Relaxed structures: Ga2AlSbAs2

The amount of Ge in Ga2AlSbAs2 was varied, by putting it in place of one As atom (next to 1 Al and 3 Ga) in cells of 36, 24 and 12 atoms. In each cell the atoms and the lattice relaxed.

Ge substituting for As (next to 1 Al and 3 Ga) in Ga2AlSbAs2 (Cm), 8.33% Ge, relaxed in r2SCAN (VASP):
36
Lattice="4.3363 -6.1497 5.2934 4.3363 6.1497 5.2934 -5.0013 0 10.6242" pbc="T T T"
Al 0.678 -2.04 3.643
Al 0.678 2.04 3.643
As 0.021 0 4.887
Sb 3.683 -4.1 6.623
Sb 3.712 0 6.629
Sb 3.683 4.1 6.623
Ga 1.107 0 7.098
As 0.582 -2.055 8.378
As 0.582 2.055 8.378
Al -1.808 -2.057 8.981
Al 5.018 0 8.956
Al -1.808 2.057 8.981
As 4.35 -2.065 10.152
As -2.495 0 10.183
As 4.35 2.065 10.152
Ga 1.901 -2.056 10.456
Ga 1.901 2.056 10.456
Sb 1.223 -4.113 11.949
Sb 1.213 0 11.947
Sb 1.223 4.113 11.949
Ga 5.409 -2 12.393
Ga -1.394 0 12.389
Ga 5.409 2 12.393
As -1.922 -2.048 13.697
Ge 4.894 0 13.683
As -1.922 2.048 13.697
Al 2.526 0 14.287
As 1.832 -2.052 15.489
As 1.832 2.052 15.489
Ga 6.228 0 15.702
Ga -0.609 -2.06 15.783
Ga -0.609 2.06 15.783
Ga 2.948 -2.051 17.688
Ga 2.948 2.051 17.688
As 2.413 0 18.991
Ga 3.726 0 21.076

Ge substituting for As (next to 1 Al and 3 Ga) in Ga2AlSbAs2 (Cm), 8.33% Ge, relaxed in PBEsol (VASP):
36
Lattice="4.3258 -6.1382 5.2843 4.3258 6.1382 5.2843 -4.9978 0 10.6131" pbc="T T T"
Al 0.674 -2.034 3.633
Al 0.674 2.034 3.633
As 0.015 0 4.886
Sb 3.666 -4.093 6.611
Sb 3.7 0 6.619
Sb 3.666 4.093 6.611
Ga 1.103 0 7.089
As 0.584 -2.052 8.364
As 0.584 2.052 8.364
Al 5.006 0 8.943
Al -1.808 -2.054 8.969
Al -1.808 2.054 8.969
As 4.336 -2.063 10.141
As 4.336 2.063 10.141
As -2.499 0 10.174
Ga 1.891 -2.051 10.443
Ga 1.891 2.051 10.443
Sb 1.214 -4.107 11.931
Sb 1.204 0 11.93
Sb 1.214 4.107 11.931
Ga 5.39 -1.998 12.374
Ga -1.397 0 12.373
Ga 5.39 1.998 12.374
As -1.92 -2.044 13.678
Ge 4.882 0 13.661
As -1.92 2.044 13.678
Al 2.517 0 14.266
As 1.818 -2.047 15.472
As 1.818 2.047 15.472
Ga 6.207 0 15.679
Ga -0.618 -2.056 15.765
Ga -0.618 2.056 15.765
Ga 2.935 -2.048 17.664
Ga 2.935 2.048 17.664
As 2.405 0 18.962
Ga 3.706 0 21.047

Ge substituting for As (next to 1 Al and 3 Ga) in Ga2AlSbAs2 (Cm), 12.5% Ge, relaxed in r2SCAN (VASP):
24
Lattice="2.4859 4.1021 -5.291 2.4859 -4.1021 -5.291 -11.2131 4.1021 -5.3036" pbc="T T T"
As -3.148 2.051 -12.802
Al -5.555 2.055 -12.24
As 0.632 2.056 -11.014
As -6.195 4.102 -11.001
Ga -1.809 2.044 -10.739
Sb -2.526 0 -9.251
Sb -2.481 4.102 -9.245
Ga -5.13 0 -8.833
Ga 1.725 2.018 -8.785
Ga -5.088 4.102 -8.812
Ge 1.218 0 -7.503
As -5.634 2.051 -7.511
Al -1.171 0 -6.946
Al -8.041 2.048 -6.949
Al -1.157 4.102 -6.923
As -1.854 2.046 -5.723
As -8.724 4.102 -5.737
Ga 2.554 0 -5.493
Ga -4.295 2.058 -5.448
Sb 1.855 -2.026 -3.96
Sb 1.855 2.026 -3.96
Ga -0.761 2.085 -3.494
As -1.254 0 -2.23
Ga 0.029 0 -0.131

Ge substituting for As (next to 1 Al and 3 Ga) in Ga2AlSbAs2 (Cm), 12.5% Ge, relaxed in PBEsol (VASP):
24
Lattice="2.4835 4.0974 -5.2789 2.4835 -4.0974 -5.2789 -11.1969 4.0974 -5.2888" pbc="T T T"
As -3.137 2.048 -12.772
Al -5.546 2.051 -12.213
As 0.629 2.055 -10.984
As -6.185 4.097 -10.971
Ga -1.806 2.04 -10.71
Sb -2.526 0 -9.227
Sb -2.475 4.097 -9.222
Ga -5.122 0 -8.808
Ga 1.724 2.015 -8.764
Ga -5.075 4.097 -8.788
Ge 1.222 0 -7.489
As -5.621 2.05 -7.493
Al -1.165 0 -6.931
Al -8.029 2.046 -6.934
Al -1.15 4.097 -6.904
As -1.854 2.043 -5.706
As -8.717 4.097 -5.718
Ga 2.556 0 -5.482
Ga -4.29 2.057 -5.431
Sb 1.848 -2.019 -3.956
Sb 1.848 2.019 -3.956
Ga -0.76 2.082 -3.485
As -1.243 0 -2.229
Ga 0.027 0 -0.127

Ge substituting for As (next to 1 Al and 3 Ga) in Ga2AlSbAs2 (Cm), 25% Ge, relaxed in r2SCAN (VASP):
12
Lattice="-6.8367 -2.0341 0.0317 2.5076 4.078 -5.3422 2.518 -4.0936 -5.3493" pbc="T T T"
Ga 1.772 -2.083 -8.863
As 1.271 -0.006 -7.587
Al -1.136 -4.085 -6.968
Al -1.125 -0.002 -6.979
As -1.821 -2.045 -5.759
As -1.806 2.042 -5.748
Ga 2.566 -0.006 -5.493
Sb -4.953 -4.107 -3.966
Sb 1.873 2.053 -3.99
Ga -0.732 -2.01 -3.531
Ge -1.26 -0.006 -2.236
Ga 0.063 -0.006 -0.198

Ge substituting for As (next to 1 Al and 3 Ga) in Ga2AlSbAs2 (Cm), 25% Ge, relaxed in PBEsol (VASP):
12
Lattice="-6.82 -2.03 0.0371 2.5059 4.0691 -5.3416 2.5157 -4.0841 -5.3485" pbc="T T T"
Ga 1.772 -2.079 -8.857
As 1.281 -0.006 -7.587
Al -1.128 -4.077 -6.967
Al -1.116 0.001 -6.975
As -1.814 -2.041 -5.752
As -1.798 2.038 -5.736
Ga 2.562 -0.002 -5.49
Sb -4.939 -4.099 -3.962
Sb 1.868 2.052 -3.989
Ga -0.727 -2.008 -3.531
Ge -1.249 -0.01 -2.237
Ga 0.062 -0.005 -0.198
